Relaxed structures: MgCd5S3Se3

In MgCd5S3Se3, every Cd atom was replaced by Zn or Hg. Each began in the structure of MgCd5S3Se3, and the atoms and the lattice relaxed within its symmetry.

MgCd5S3Se3 (Pm), relaxed in PBE (SIESTA):
{"group": "Pm", "cell": {"a": 7.416, "b": 4.291, "c": 10.488, "beta": 90.13}, "sites": [["Cd", "1a", 0.0015, 0, 0.0004], ["Cd", "1a", 0.6752, 0, 0.331], ["Cd", "1b", 0.1579, 0.5, 0.3308], ["Cd", "1b", 0.4981, 0.5, 0.9872], ["Cd", "1b", 0.8363, 0.5, 0.6774], ["Mg", "1a", 0.331, 0, 0.6736], ["S", "1a", 0.0016, 0, 0.2476], ["S", "1a", 0.33, 0, 0.9106], ["S", "1b", 0.8361, 0.5, 0.9229], ["Se", "1a", 0.6604, 0, 0.5879], ["Se", "1b", 0.1738, 0.5, 0.5875], ["Se", "1b", 0.498, 0.5, 0.2432]]}

MgZn5S3Se3 (Pm), relaxed in PBE (SIESTA):
{"group": "Pm", "cell": {"a": 6.956, "b": 4.014, "c": 9.858, "beta": 90.02}, "sites": [["Mg", "1a", 0.3313, 0, 0.6757], ["S", "1a", 0.3313, 0, 0.9259], ["S", "1a", 0.9994, 0, 0.2427], ["S", "1b", 0.8347, 0.5, 0.921], ["Se", "1a", 0.6747, 0, 0.5847], ["Se", "1b", 0.1589, 0.5, 0.5754], ["Se", "1b", 0.5004, 0.5, 0.2482], ["Zn", "1a", 0.6799, 0, 0.3302], ["Zn", "1a", 0.9976, 0, 0.0001], ["Zn", "1b", 0.154, 0.5, 0.3218], ["Zn", "1b", 0.5018, 0.5, 0.9954], ["Zn", "1b", 0.8361, 0.5, 0.6787]]}

MgHg5S3Se3 (Pm), relaxed in PBE (SIESTA):
{"group": "Pm", "cell": {"a": 7.495, "b": 4.337, "c": 10.609, "beta": 90.12}, "sites": [["Hg", "1a", 0.0024, 0, 0.0008], ["Hg", "1a", 0.6759, 0, 0.3302], ["Hg", "1b", 0.1583, 0.5, 0.3335], ["Hg", "1b", 0.4954, 0.5, 0.984], ["Hg", "1b", 0.8358, 0.5, 0.6801], ["Mg", "1a", 0.3316, 0, 0.6727], ["S", "1a", 0.003, 0, 0.2481], ["S", "1a", 0.329, 0, 0.9077], ["S", "1b", 0.8358, 0.5, 0.9247], ["Se", "1a", 0.6601, 0, 0.5872], ["Se", "1b", 0.1753, 0.5, 0.5898], ["Se", "1b", 0.4973, 0.5, 0.2412]]}

MgHg5S3Se3 (Pm), held on the lattice of MgCd5S3Se3, relaxed in PBEsol (VASP):
{"group": "Pm", "cell": {"a": 7.257, "b": 4.201, "c": 10.27, "beta": 90.13}, "sites": [["Hg", "1a", 0.6722, 0, 0.3345], ["Hg", "1a", 0.9981, 0, 0.0033], ["Hg", "1b", 0.1617, 0.5, 0.3292], ["Hg", "1b", 0.4971, 0.5, 0.9824], ["Hg", "1b", 0.8408, 0.5, 0.6758], ["Mg", "1a", 0.3292, 0, 0.6751], ["S", "1a", 0.0004, 0, 0.2499], ["S", "1a", 0.3265, 0, 0.9112], ["S", "1b", 0.8363, 0.5, 0.9225], ["Se", "1a", 0.6596, 0, 0.5896], ["Se", "1b", 0.1778, 0.5, 0.5865], ["Se", "1b", 0.5003, 0.5, 0.2401]]}

MgHg5S3Se3 (Pm), held on the lattice of MgCd5S3Se3, relaxed in PBE (SIESTA):
{"group": "Pm", "cell": {"a": 7.417, "b": 4.291, "c": 10.488, "beta": 90.13}, "sites": [["Hg", "1a", 0.0014, 0, 0.0025], ["Hg", "1a", 0.6752, 0, 0.3314], ["Hg", "1b", 0.1603, 0.5, 0.3329], ["Hg", "1b", 0.4954, 0.5, 0.9814], ["Hg", "1b", 0.8371, 0.5, 0.6795], ["Mg", "1a", 0.3305, 0, 0.673], ["S", "1a", 0.003, 0, 0.2495], ["S", "1a", 0.3273, 0, 0.9077], ["S", "1b", 0.8362, 0.5, 0.925], ["Se", "1a", 0.6589, 0, 0.5881], ["Se", "1b", 0.1765, 0.5, 0.5896], ["Se", "1b", 0.4983, 0.5, 0.2396]]}
